Relaxed structures: WGeSi

The amount of In in WGeSi was varied, by putting it in place of one Si atom in cells of 27 and 15 atoms. In each cell the atoms and the lattice relaxed.

WGeSi (I4mm), relaxed in r2SCAN+SOC:
{"group": "I4mm", "cell": {"a": 3.268, "c": 7.991}, "sites": [["Ge", "2a", 0, 0, 0.6651], ["Si", "2a", 0, 0, 0.3382], ["W", "2a", 0, 0, 0.9967]]}

In substituting for Si in WGeSi (I4mm), 11.1% In, relaxed in r2SCAN:
{"group": "I4mm", "cell": {"a": 9.864, "c": 8.086}, "sites": [["Ge", "2a", 0, 0, 0.6623], ["Ge", "8c", 0.1696, 0.1696, 0.1627], ["Ge", "8d", 0, 0.3346, 0.6667], ["In", "2a", 0, 0, 0.3278], ["Si", "8c", 0.1662, 0.1662, 0.8372], ["Si", "8d", 0, 0.3318, 0.3406], ["W", "2a", 0, 0, 0.9839], ["W", "8c", 0.1718, 0.1718, 0.5024], ["W", "8d", 0, 0.3343, 0.997]]}

In substituting for Si in WGeSi (I4mm), 11.1% In, relaxed in PBEsol:
{"group": "I4mm", "cell": {"a": 9.823, "c": 8.087}, "sites": [["Ge", "2a", 0, 0, 0.6625], ["Ge", "8c", 0.1695, 0.1695, 0.1632], ["Ge", "8d", 0, 0.3345, 0.667], ["In", "2a", 0, 0, 0.3282], ["Si", "8c", 0.1662, 0.1662, 0.8367], ["Si", "8d", 0, 0.332, 0.34], ["W", "2a", 0, 0, 0.9843], ["W", "8c", 0.1717, 0.1717, 0.5022], ["W", "8d", 0, 0.3342, 0.9971]]}

In substituting for Si in WGeSi (I4mm), 11.1% In, relaxed in r2SCAN+SOC:
{"group": "I4mm", "cell": {"a": 9.865, "c": 8.082}, "sites": [["Ge", "2a", 0, 0, 0.6623], ["Ge", "8c", 0.1696, 0.1696, 0.1628], ["Ge", "8d", 0, 0.3346, 0.6667], ["In", "2a", 0, 0, 0.328], ["Si", "8c", 0.1662, 0.1662, 0.8371], ["Si", "8d", 0, 0.3319, 0.3405], ["W", "2a", 0, 0, 0.9839], ["W", "8c", 0.1718, 0.1718, 0.5024], ["W", "8d", 0, 0.3343, 0.997]]}

In substituting for Si in WGeSi (I4mm), 20% In, relaxed in r2SCAN:
{"group": "I4", "cell": {"a": 7.387, "c": 8.154}, "sites": [["Ge", "2a", 0, 0, 0.6631], ["Ge", "8c", 0.1035, 0.6934, 0.1641], ["In", "2a", 0, 0, 0.3287], ["Si", "8c", 0.1032, 0.6994, 0.8392], ["W", "2a", 0, 0, 0.9843], ["W", "8c", 0.1048, 0.6897, 0.5026]]}

In substituting for Si in WGeSi (I4mm), 20% In, relaxed in PBEsol:
{"group": "I4", "cell": {"a": 7.355, "c": 8.154}, "sites": [["Ge", "2a", 0, 0, 0.6632], ["Ge", "8c", 0.1037, 0.6936, 0.1645], ["In", "2a", 0, 0, 0.329], ["Si", "8c", 0.1031, 0.6995, 0.8387], ["W", "2a", 0, 0, 0.9849], ["W", "8c", 0.1049, 0.6898, 0.5025]]}

In substituting for Si in WGeSi (I4mm), 20% In, relaxed in r2SCAN+SOC:
{"group": "I4", "cell": {"a": 7.388, "c": 8.151}, "sites": [["Ge", "2a", 0, 0, 0.6632], ["Ge", "8c", 0.1036, 0.6935, 0.1642], ["In", "2a", 0, 0, 0.3288], ["Si", "8c", 0.1032, 0.6994, 0.8391], ["W", "2a", 0, 0, 0.9844], ["W", "8c", 0.1048, 0.6896, 0.5026]]}
